Crystal record: ZrTa3C4 (Pmm2)

ZrTa3C4 was modelled from ZrTi3Si4 (Pmm2; itself made from TiSi by substitution) by replacing Ti by Ta, then replacing Si by C.

PBE: plane-wave DFT (VASP), gave the structure
PET-OMat-S: machine-learned potential, relaxed for itself
r2SCAN: meta-GGA DFT (VASP), at the PBE geometry

Computing times, on virtual CPUs of a shared server
Method | k-points | One run
PBE (VASP) | 13×6×9 | 4.6 min on 1 CPU
r2SCAN (VASP) | 13×6×9 | 6.9 min on 2 CPUs
PET-OMat-S | n/a | under 1 s on 1 CPU
One run is the wall time to compute the 8-atom cell from scratch, at fixed geometry with those k-points, plus any analysis of its bands, orbitals and charges, which differs between methods.

The cell's proportions changed by 50% as it relaxed. The density of states is a broadened average over interpolated bands, and can be 20% or more from the value at the Fermi level itself. The formation energy's elemental references include diamond-cubic C.

The crystal is orthorhombic, Pmm2 (No. 25), with a = 3.102 Å, b = 5.780 Å, c = 5.390 Å. Its sites are C 2g (0, 0.235, 0.644), 2h (1/2, 0.252, 0.123); Ta 1b (0, 1/2, 0.961), 1c (1/2, 0, 0.466), 1a (0, 0, 0.973); Zr 1d (1/2, 1/2, 0.473).

Formation energy (eV/atom): PBE gives −0.197, PET-OMat-S gives −0.187
Volume per atom (Å³): PBE gives 12.08, PET-OMat-S gives 12.05
Bulk modulus (GPa): PET-OMat-S gives 247
Density of states at E_F (states/eV per atom): PBE gives 0.79, r2SCAN gives 0.71

It has no band gap in PBE, and the states at the Fermi level are mainly Ta d.

At 0 K, PET-OMat-S finds no imaginary vibration in a supercell of 32 atoms.